Computed properties of Sn2Cd3SeTe4 (R-3m)

This crystal was derived from Sn2Ge3SeTe4 (R3m; itself made from GeTe by substitution) by replacing Ge by Cd.

The geometry is from rVV10 (420 eV cutoff) under symmetry constraints. Values from r2SCAN+rVV10 follow a separate relaxation.

Computing times, on virtual CPUs of a shared AMD EPYC server
Method | k-points | One run
rVV10 | 9×9×9 | 2 min on 2 CPUs
r2SCAN+rVV10 | 9×9×9 | 2.2 min on 2 CPUs
HSE06 | 5×5×5 | 54 s on 8 CPUs
One run is the wall time to compute the 10-atom cell from scratch, at fixed geometry with those k-points, plus any analysis of its bands, orbitals and charges, which differs between methods.

The density of states is a broadened average over interpolated bands, and can be 20% or more from the value at the Fermi level itself. The geometry comes from the rVV10 functional, which tends to make lattice constants too large, by up to about 3%.

Trigonal, R-3m (No. 166, hexagonal axes), with a = 4.402 Å, c = 53.380 Å
Cd 6c (0, 0, 0.1014), 3b (0, 0, 1/2)
Se 3a (0, 0, 0)
Sn 6c (0, 0, 0.3012)
Te 6c (0, 0, 0.2000), 6c (0, 0, 0.4013)

At 0 K, rVV10 finds no imaginary vibration at the zone centre.

Method | Formation energy (eV/atom) | Volume per atom (Å³) | Density of states at E_F (states/eV per atom) | Highest phonon at Γ (cm⁻¹)
rVV10 | −0.331 | 29.86 | 0.25 | 132
r2SCAN+rVV10 | −0.394 | 28.12 | 0.17 | 146

It has no band gap in rVV10. With 11×11×11 k-points in place of 9×9×9, rVV10 gives a density of states at E_F of 0.21 states/eV per atom.